Relaxed structures: Ni3InAl2

Films of Ni3InAl2 were cut with (110) or (101) faces. Each has the bulk's composition, and bare surfaces. Indices refer to the conventional cell of the ordered crystal (P4/mmm). The in-plane lattice was held at the bulk's, and all atoms relaxed.

Ni3InAl2 (P4/mmm), relaxed in r2SCAN+rVV10:
{"group": "P4/mmm", "cell": {"a": 2.918, "c": 8.984}, "sites": [["Al", "2h", 0.5, 0.5, 0.1561], ["In", "1d", 0.5, 0.5, 0.5], ["Ni", "1a", 0, 0, 0], ["Ni", "2g", 0, 0, 0.3023]]}

The (110) surface of Ni3InAl2 (P4/mmm), 8.3 Å film, relaxed in r2SCAN+rVV10:
24
Lattice="8.9844 0 0 0 4.1263 0 0 0 19.2014" pbc="T T F"
In 4.492 0 6.21
Al 1.413 0 6.487
Al 7.571 0 6.487
Ni 0 2.063 6.647
Ni 2.729 2.063 6.633
Ni 6.255 2.063 6.633
In 4.492 2.063 8.518
Ni 0 0 8.613
Ni 2.749 0 8.609
Ni 6.235 0 8.609
Al 1.412 2.063 8.578
Al 7.573 2.063 8.578
Al 1.412 0 10.624
Al 7.573 0 10.624
Ni 0 2.063 10.588
Ni 2.749 2.063 10.592
Ni 6.235 2.063 10.592
In 4.492 0 10.684
Ni 0 0 12.554
Ni 2.729 0 12.569
Ni 6.255 0 12.569
Al 1.413 2.063 12.714
Al 7.571 2.063 12.714
In 4.492 2.063 12.992

The (101) surface of Ni3InAl2 (P4/mmm), 11.1 Å film, relaxed in r2SCAN:
24
Lattice="9.4766 0 0 0 2.926 0 0 0 23.2504" pbc="T T F"
Al 0.583 1.463 6.615
Ni 5.958 0 6.856
In 3.815 1.463 7.129
Ni 8.448 0 7.572
Ni 1.716 0 8.136
Al 6.732 1.463 8.519
Al 9.473 1.463 9.307
Ni 5.01 0 9.451
In 2.89 1.463 10.133
Ni 7.679 0 10.283
Ni 0.811 0 11.129
Al 5.854 1.463 11.19
Ni 4.125 0 12.122
Al 8.558 1.463 12.06
Ni 6.733 0 12.968
In 2.045 1.463 13.118
Ni 9.403 0 13.799
Al 4.94 1.463 13.943
Al 7.681 1.463 14.731
Ni 3.22 0 15.114
Ni 5.964 0 15.678
In 1.121 1.463 16.121
Ni 8.454 0 16.394
Al 4.352 1.463 16.635

The (101) surface of Ni3InAl2 (P4/mmm), 11.1 Å film, relaxed in PBEsol:
24
Lattice="9.443 0 0 0 2.9234 0 0 0 23.2504" pbc="T T F"
Al 0.598 1.462 6.607
Ni 5.944 0 6.855
In 3.81 1.462 7.145
Ni 8.427 0 7.575
Ni 1.722 0 8.147
Al 6.709 1.462 8.518
Al 0.005 1.462 9.307
Ni 4.986 0 9.453
In 2.88 1.462 10.136
Ni 7.656 0 10.285
Ni 0.815 0 11.131
Al 5.831 1.462 11.189
Ni 4.103 0 12.119
Al 8.53 1.462 12.062
Ni 6.705 0 12.966
In 2.038 1.462 13.115
Ni 9.375 0 13.797
Al 4.913 1.462 13.943
Al 7.652 1.462 14.733
Ni 3.196 0 15.104
Ni 5.934 0 15.676
In 1.108 1.462 16.105
Ni 8.417 0 16.396
Al 4.32 1.462 16.644

The (101) surface of Ni3InAl2 (P4/mmm), 11.1 Å film, relaxed in r2SCAN+rVV10:
24
Lattice="9.4463 0 0 0 2.9177 0 0 0 23.2504" pbc="T T F"
Al 0.597 1.459 6.619
Ni 5.95 0 6.859
In 3.81 1.459 7.15
Ni 8.428 0 7.578
Ni 1.719 0 8.154
Al 6.714 1.459 8.526
Al 0 1.459 9.311
Ni 4.989 0 9.449
In 2.882 1.459 10.14
Ni 7.656 0 10.288
Ni 0.814 0 11.132
Al 5.833 1.459 11.188
Ni 4.106 0 12.119
Al 8.533 1.459 12.062
Ni 6.71 0 12.963
In 2.038 1.459 13.11
Ni 9.377 0 13.802
Al 4.92 1.459 13.939
Al 7.652 1.459 14.724
Ni 3.2 0 15.096
Ni 5.938 0 15.672
In 1.109 1.459 16.1
Ni 8.416 0 16.391
Al 4.323 1.459 16.632
